Relaxed structures: InGa3As3Sb

In InGa3As3Sb, one As atom in 12 (next to 3 Ga and 1 In) was replaced by Si, Ge or Sn. All runs used one cell of 32 atoms, in which the atoms and the lattice relaxed.

Si substituting for As (next to 3 Ga and 1 In) in InGa3As3Sb (P3m1), 1 in 12, relaxed in r2SCAN (VASP):
{"group": "P3m1", "cell": {"a": 8.272, "c": 13.8}, "sites": [["As", "1b", "1/3", "2/3", 0.1845], ["As", "1b", "1/3", "2/3", 0.6808], ["As", "3d", 0.3307, 0.1653, 0.1818], ["As", "3d", 0.3342, 0.1671, 0.6819], ["As", "3d", 0.5017, 0.0033, 0.4484], ["Ga", "1a", 0, 0, 0.7378], ["Ga", "1b", "1/3", "2/3", 0.0089], ["Ga", "1b", "1/3", "2/3", 0.4996], ["Ga", "3d", 0.3225, 0.1612, 0.5007], ["Ga", "3d", 0.3344, 0.1672, 0.0068], ["Ga", "3d", 0.5001, 0.0002, 0.7376], ["In", "1a", 0, 0, 0.263], ["In", "3d", 0.5012, 0.0025, 0.2574], ["Sb", "1a", 0, 0, 0.9315], ["Sb", "3d", 0.0014, 0.5007, 0.9313], ["Si", "1a", 0, 0, 0.4482]]}

Si substituting for As (next to 3 Ga and 1 In) in InGa3As3Sb (P3m1), 1 in 12, relaxed in PBEsol (GPAW):
{"group": "P3m1", "cell": {"a": 8.27, "c": 13.767}, "sites": [["As", "1b", "1/3", "2/3", 0.1858], ["As", "1b", "1/3", "2/3", 0.6808], ["As", "3d", 0.3306, 0.1653, 0.1828], ["As", "3d", 0.3343, 0.1671, 0.6819], ["As", "3d", 0.5017, 0.0035, 0.448], ["Ga", "1a", 0, 0, 0.7378], ["Ga", "1b", "1/3", "2/3", 0.0088], ["Ga", "1b", "1/3", "2/3", 0.4991], ["Ga", "3d", 0, 0.5, 0.7379], ["Ga", "3d", 0.3231, 0.1615, 0.5002], ["Ga", "3d", 0.3343, 0.1672, 0.0063], ["In", "1a", 0, 0, 0.2627], ["In", "3d", 0.5013, 0.0026, 0.2575], ["Sb", "1a", 0, 0, 0.9314], ["Sb", "3d", 0.0016, 0.5008, 0.9313], ["Si", "1a", 0, 0, 0.4475]]}

Si substituting for As (next to 3 Ga and 1 In) in InGa3As3Sb (P3m1), 1 in 12, relaxed in SOGGA (VASP):
{"group": "P3m1", "cell": {"a": 8.218, "c": 13.701}, "sites": [["As", "1b", "1/3", "2/3", 0.1853], ["As", "1b", "1/3", "2/3", 0.6805], ["As", "3d", 0.3301, 0.1651, 0.1821], ["As", "3d", 0.3344, 0.1672, 0.6817], ["As", "3d", 0.5019, 0.0037, 0.4491], ["Ga", "1a", 0, 0, 0.7367], ["Ga", "1b", "1/3", "2/3", 0.0094], ["Ga", "1b", "1/3", "2/3", 0.4992], ["Ga", "3d", 0.0001, 0.5, 0.7371], ["Ga", "3d", 0.3229, 0.1615, 0.5004], ["Ga", "3d", 0.3342, 0.1671, 0.0066], ["In", "1a", 0, 0, 0.2638], ["In", "3d", 0.5015, 0.003, 0.258], ["Sb", "1a", 0, 0, 0.9305], ["Sb", "3d", 0.0017, 0.5008, 0.9308], ["Si", "1a", 0, 0, 0.4491]]}

Ge substituting for As (next to 3 Ga and 1 In) in InGa3As3Sb (P3m1), 1 in 12, relaxed in r2SCAN (VASP):
{"group": "P3m1", "cell": {"a": 8.284, "c": 13.809}, "sites": [["As", "1b", "1/3", "2/3", 0.1848], ["As", "1b", "1/3", "2/3", 0.681], ["As", "3d", 0.3315, 0.1658, 0.1814], ["As", "3d", 0.3346, 0.1673, 0.6823], ["As", "3d", 0.5015, 0.003, 0.4482], ["Ga", "1a", 0, 0, 0.7378], ["Ga", "1b", "1/3", "2/3", 0.0091], ["Ga", "1b", "1/3", "2/3", 0.5], ["Ga", "3d", 0.3257, 0.1628, 0.5013], ["Ga", "3d", 0.3348, 0.1674, 0.0064], ["Ga", "3d", 0.5, 0, 0.738], ["Ge", "1a", 0, 0, 0.448], ["In", "1a", 0, 0, 0.2609], ["In", "3d", 0.5013, 0.0025, 0.2572], ["Sb", "1a", 0, 0, 0.9316], ["Sb", "3d", 0.0018, 0.5009, 0.9315]]}

Ge substituting for As (next to 3 Ga and 1 In) in InGa3As3Sb (P3m1), 1 in 12, relaxed in PBEsol (GPAW):
{"group": "P3m1", "cell": {"a": 8.281, "c": 13.776}, "sites": [["As", "1b", "1/3", "2/3", 0.1861], ["As", "1b", "1/3", "2/3", 0.681], ["As", "3d", 0.3314, 0.1657, 0.1824], ["As", "3d", 0.3346, 0.1673, 0.6824], ["As", "3d", 0.5016, 0.0032, 0.4478], ["Ga", "1a", 0, 0, 0.7378], ["Ga", "1b", "1/3", "2/3", 0.009], ["Ga", "1b", "1/3", "2/3", 0.4995], ["Ga", "3d", 0.0002, 0.5001, 0.7383], ["Ga", "3d", 0.326, 0.163, 0.5009], ["Ga", "3d", 0.3347, 0.1673, 0.0058], ["Ge", "1a", 0, 0, 0.4475], ["In", "1a", 0, 0, 0.2606], ["In", "3d", 0.5013, 0.0027, 0.2572], ["Sb", "1a", 0, 0, 0.9315], ["Sb", "3d", 0.002, 0.501, 0.9315]]}

Ge substituting for As (next to 3 Ga and 1 In) in InGa3As3Sb (P3m1), 1 in 12, relaxed in SOGGA (VASP):
{"group": "P3m1", "cell": {"a": 8.229, "c": 13.71}, "sites": [["As", "1b", "1/3", "2/3", 0.1856], ["As", "1b", "1/3", "2/3", 0.6808], ["As", "3d", 0.331, 0.1655, 0.1816], ["As", "3d", 0.3347, 0.1673, 0.6822], ["As", "3d", 0.5017, 0.0034, 0.4489], ["Ga", "1a", 0, 0, 0.7369], ["Ga", "1b", "1/3", "2/3", 0.0096], ["Ga", "1b", "1/3", "2/3", 0.4996], ["Ga", "3d", 0.0002, 0.5001, 0.7375], ["Ga", "3d", 0.3261, 0.1631, 0.5011], ["Ga", "3d", 0.3347, 0.1674, 0.0061], ["Ge", "1a", 0, 0, 0.4489], ["In", "1a", 0, 0, 0.2616], ["In", "3d", 0.5015, 0.0031, 0.2577], ["Sb", "1a", 0, 0, 0.9308], ["Sb", "3d", 0.0022, 0.5011, 0.9309]]}

Sn substituting for As (next to 3 Ga and 1 In) in InGa3As3Sb (P3m1), 1 in 12, relaxed in r2SCAN (VASP):
{"group": "P3m1", "cell": {"a": 8.333, "c": 13.863}, "sites": [["As", "1b", "1/3", "2/3", 0.1867], ["As", "1b", "1/3", "2/3", 0.6818], ["As", "3d", 0.3356, 0.1678, 0.1787], ["As", "3d", 0.3371, 0.1685, 0.685], ["As", "3d", 0.5015, 0.003, 0.4478], ["Ga", "1a", 0, 0, 0.7384], ["Ga", "1b", "1/3", "2/3", 0.0104], ["Ga", "1b", "1/3", "2/3", 0.5017], ["Ga", "3d", 0.0013, 0.5007, 0.7404], ["Ga", "3d", 0.336, 0.168, 0.0035], ["Ga", "3d", 0.3403, 0.1701, 0.5058], ["In", "1a", 0, 0, 0.2481], ["In", "3d", 0.5017, 0.0034, 0.2558], ["Sb", "1a", 0, 0, 0.9321], ["Sb", "3d", 0.0038, 0.5019, 0.9325], ["Sn", "1a", 0, 0, 0.4447]]}

Sn substituting for As (next to 3 Ga and 1 In) in InGa3As3Sb (P3m1), 1 in 12, relaxed in PBEsol (GPAW):
{"group": "P3m1", "cell": {"a": 8.327, "c": 13.84}, "sites": [["As", "1b", "1/3", "2/3", 0.1877], ["As", "1b", "1/3", "2/3", 0.6816], ["As", "3d", 0.3356, 0.1678, 0.1796], ["As", "3d", 0.337, 0.1685, 0.6854], ["As", "3d", 0.5014, 0.0028, 0.4471], ["Ga", "1a", 0, 0, 0.7384], ["Ga", "1b", "1/3", "2/3", 0.0104], ["Ga", "1b", "1/3", "2/3", 0.5011], ["Ga", "3d", 0.0018, 0.5009, 0.7404], ["Ga", "3d", 0.3363, 0.1682, 0.0031], ["Ga", "3d", 0.3398, 0.1699, 0.5057], ["In", "1a", 0, 0, 0.2482], ["In", "3d", 0.5017, 0.0034, 0.256], ["Sb", "1a", 0, 0, 0.9319], ["Sb", "3d", 0.0043, 0.5021, 0.9322], ["Sn", "1a", 0, 0, 0.4443]]}

Sn substituting for As (next to 3 Ga and 1 In) in InGa3As3Sb (P3m1), 1 in 12, relaxed in SOGGA (VASP):
{"group": "P3m1", "cell": {"a": 8.279, "c": 13.77}, "sites": [["As", "1b", "1/3", "2/3", 0.1877], ["As", "1b", "1/3", "2/3", 0.6814], ["As", "3d", 0.3358, 0.1679, 0.1786], ["As", "3d", 0.3371, 0.1686, 0.6854], ["As", "3d", 0.5015, 0.0031, 0.4482], ["Ga", "1a", 0, 0, 0.7375], ["Ga", "1b", "1/3", "2/3", 0.0114], ["Ga", "1b", "1/3", "2/3", 0.5013], ["Ga", "3d", 0.0019, 0.501, 0.7396], ["Ga", "3d", 0.3366, 0.1683, 0.0032], ["Ga", "3d", 0.3408, 0.1704, 0.5062], ["In", "1a", 0, 0, 0.2483], ["In", "3d", 0.502, 0.0039, 0.2566], ["Sb", "1a", 0, 0, 0.9313], ["Sb", "3d", 0.0048, 0.5024, 0.9316], ["Sn", "1a", 0, 0, 0.4451]]}
